Relaxed structures: MgCdSe2

In MgCdSe2, every Se atom was replaced by S or Te. Each began in the structure of MgCdSe2, and the atoms and the lattice relaxed within its symmetry.

MgCdSe2 (P3m1), relaxed in PBEsol (VASP):
{"group": "P3m1", "cell": {"a": 4.265, "c": 20.718}, "sites": [["Cd", "1a", 0, 0, 0.9974], ["Cd", "1b", "1/3", "2/3", 0.1689], ["Cd", "1b", "1/3", "2/3", 0.5024], ["Mg", "1a", 0, 0, 0.3335], ["Mg", "1a", 0, 0, 0.667], ["Mg", "1b", "1/3", "2/3", 0.8289], ["Se", "1a", 0, 0, 0.1249], ["Se", "1a", 0, 0, 0.458], ["Se", "1a", 0, 0, 0.7912], ["Se", "1b", "1/3", "2/3", 0.2964], ["Se", "1b", "1/3", "2/3", 0.6297], ["Se", "1b", "1/3", "2/3", 0.9534]]}

MgCdSe2 (P3m1), relaxed in r2SCAN (VASP):
{"group": "P3m1", "cell": {"a": 4.28, "c": 20.848}, "sites": [["Cd", "1a", 0, 0, 0.997], ["Cd", "1b", "1/3", "2/3", 0.1694], ["Cd", "1b", "1/3", "2/3", 0.5027], ["Mg", "1a", 0, 0, 0.3338], ["Mg", "1a", 0, 0, 0.6675], ["Mg", "1b", "1/3", "2/3", 0.8286], ["Se", "1a", 0, 0, 0.1246], ["Se", "1a", 0, 0, 0.4575], ["Se", "1a", 0, 0, 0.791], ["Se", "1b", "1/3", "2/3", 0.2971], ["Se", "1b", "1/3", "2/3", 0.6304], ["Se", "1b", "1/3", "2/3", 0.9522]]}

MgCdSe2 (P3m1), relaxed in WC (SIESTA):
{"group": "P3m1", "cell": {"a": 4.288, "c": 20.79}, "sites": [["Cd", "1a", 0, 0, 0.9979], ["Cd", "1b", "1/3", "2/3", 0.1684], ["Cd", "1b", "1/3", "2/3", 0.502], ["Mg", "1a", 0, 0, 0.3331], ["Mg", "1a", 0, 0, 0.6668], ["Mg", "1b", "1/3", "2/3", 0.8296], ["Se", "1a", 0, 0, 0.1251], ["Se", "1a", 0, 0, 0.458], ["Se", "1a", 0, 0, 0.7915], ["Se", "1b", "1/3", "2/3", 0.2959], ["Se", "1b", "1/3", "2/3", 0.6293], ["Se", "1b", "1/3", "2/3", 0.9544]]}

MgCdS2 (P3m1), relaxed in PBEsol (VASP):
{"group": "P3m1", "cell": {"a": 4.078, "c": 19.722}, "sites": [["Cd", "1a", 0, 0, 0.9965], ["Cd", "1b", "1/3", "2/3", 0.1692], ["Cd", "1b", "1/3", "2/3", 0.5026], ["Mg", "1a", 0, 0, 0.3337], ["Mg", "1a", 0, 0, 0.6672], ["Mg", "1b", "1/3", "2/3", 0.828], ["S", "1a", 0, 0, 0.1248], ["S", "1a", 0, 0, 0.458], ["S", "1a", 0, 0, 0.7912], ["S", "1b", "1/3", "2/3", 0.2975], ["S", "1b", "1/3", "2/3", 0.6308], ["S", "1b", "1/3", "2/3", 0.9523]]}

MgCdTe2 (P3m1), relaxed in PBEsol (VASP):
{"group": "P3m1", "cell": {"a": 4.576, "c": 22.394}, "sites": [["Cd", "1a", 0, 0, 0.9995], ["Cd", "1b", "1/3", "2/3", 0.1677], ["Cd", "1b", "1/3", "2/3", 0.5012], ["Mg", "1a", 0, 0, 0.3332], ["Mg", "1a", 0, 0, 0.6667], ["Mg", "1b", "1/3", "2/3", 0.8317], ["Te", "1a", 0, 0, 0.1251], ["Te", "1a", 0, 0, 0.4581], ["Te", "1a", 0, 0, 0.7915], ["Te", "1b", "1/3", "2/3", 0.2935], ["Te", "1b", "1/3", "2/3", 0.6269], ["Te", "1b", "1/3", "2/3", 0.9566]]}

MgCdTe2 (P3m1), relaxed in WC (SIESTA):
{"group": "P3m1", "cell": {"a": 4.597, "c": 22.431}, "sites": [["Cd", "1a", 0, 0, 0.9995], ["Cd", "1b", "1/3", "2/3", 0.1673], ["Cd", "1b", "1/3", "2/3", 0.5009], ["Mg", "1a", 0, 0, 0.3329], ["Mg", "1a", 0, 0, 0.6666], ["Mg", "1b", "1/3", "2/3", 0.8321], ["Te", "1a", 0, 0, 0.1253], ["Te", "1a", 0, 0, 0.4583], ["Te", "1a", 0, 0, 0.7918], ["Te", "1b", "1/3", "2/3", 0.2933], ["Te", "1b", "1/3", "2/3", 0.6266], ["Te", "1b", "1/3", "2/3", 0.9573]]}

MgCdS2 (P3m1), held on the lattice of MgCdSe2, relaxed in PBEsol (VASP):
{"group": "P3m1", "cell": {"a": 4.265, "c": 20.718}, "sites": [["Cd", "1a", 0, 0, 0.9972], ["Cd", "1b", "1/3", "2/3", 0.1683], ["Cd", "1b", "1/3", "2/3", 0.5018], ["Mg", "1a", 0, 0, 0.3339], ["Mg", "1a", 0, 0, 0.6673], ["Mg", "1b", "1/3", "2/3", 0.8295], ["S", "1a", 0, 0, 0.125], ["S", "1a", 0, 0, 0.4583], ["S", "1a", 0, 0, 0.7911], ["S", "1b", "1/3", "2/3", 0.296], ["S", "1b", "1/3", "2/3", 0.6294], ["S", "1b", "1/3", "2/3", 0.9539]]}
